IrCuAl2 (Fm-3m)

This crystal was modelled from IrRhAl2 (Fm-3m) by replacing Rh by Cu.

We optimised the atoms and lattice with plane-wave r2SCAN in our DFT code, keeping the symmetry. For comparison we relaxed it with the hybrid HSE06 (our DFT code).

Computing times, on virtual CPUs of a shared AMD EPYC server
Method | k-points | One run
r2SCAN (our DFT code) | 11×11×11 | 18 s on 1 CPU
r2SCAN+rVV10 (our DFT code) | 11×11×11 | 11 s on 1 CPU
MS1 (VASP) | 11×11×11 | not given
HSE06 (our DFT code) | 9×9×9 | 20 s on 4 CPUs
HISS (our DFT code) | 9×9×9 | 19 s on 4 CPUs
One run is the wall time to compute the 4-atom cell from scratch, at fixed geometry with those k-points, plus any analysis of its bands, orbitals and charges, which differs between methods.

The plasma energy is the unscreened one, from the bands' slopes on the Fermi surface, which was sampled on a fine grid of its own, and not on the k-mesh. It is not the plasmon's energy, which is shifted by transitions between bands. Among metals that have been measured, Drude fits to optical data mostly come within 10% of such values for simple and noble metals. They are up to about 40% lower for transition metals and their compounds, and lower still for strongly correlated ones. Spin-orbit coupling can matter with Ir: in tests on metals with 5d elements, it lowered the plasma energy by 5% typically and 17% at most. The resistivity is only the part that phonons cause in a perfect, ordered crystal, by the Boltzmann equation with harmonic phonons and no thermal expansion. In tests, half of 74 compounds measured 1.1 to 2 times r2SCAN's value, or 1.2 to 2.1 times PBEsol's, in part from their defects. A quarter measured more, carbides often several times as much, and a few about a third less than was computed. Spin-orbit coupling is left out, and can matter with Ir: in tests with Ta, W, Re, Ir and Pt, leaving it out put the resistivity 4 to 36% low. HSE06 tends to make a metal's bands too wide and its moments too large, so a GGA is often nearer to measurement.

The crystal is cubic (Fm-3m). Its primitive cell in POSCAR format:
IrCuAl2
1.0
0 2.9862 2.9862
2.9862 0 2.9862
2.9862 2.9862 0
Al Cu Ir
2 1 1
Direct
0.25 0.25 0.25
0.75 0.75 0.75
0 0 0
0.5 0.5 0.5

At 0 K, r2SCAN finds no imaginary vibration in a supercell of 256 atoms.

Property | r2SCAN | HSE06
Formation energy (eV/atom) | −0.637 | −0.687
Volume per atom (Å³) | 13.31 | 13.37
Resistivity from phonons at 300 K (mean over directions), in μΩ cm | 11.64 | n/a
Drude plasma energy (mean over directions), in eV | 7.35 | n/a

It has no band gap in r2SCAN. It has none in HSE06 or HISS either.

A sample of this composition has been made, with a cell that fits Cmme (Meshi et al., 2010).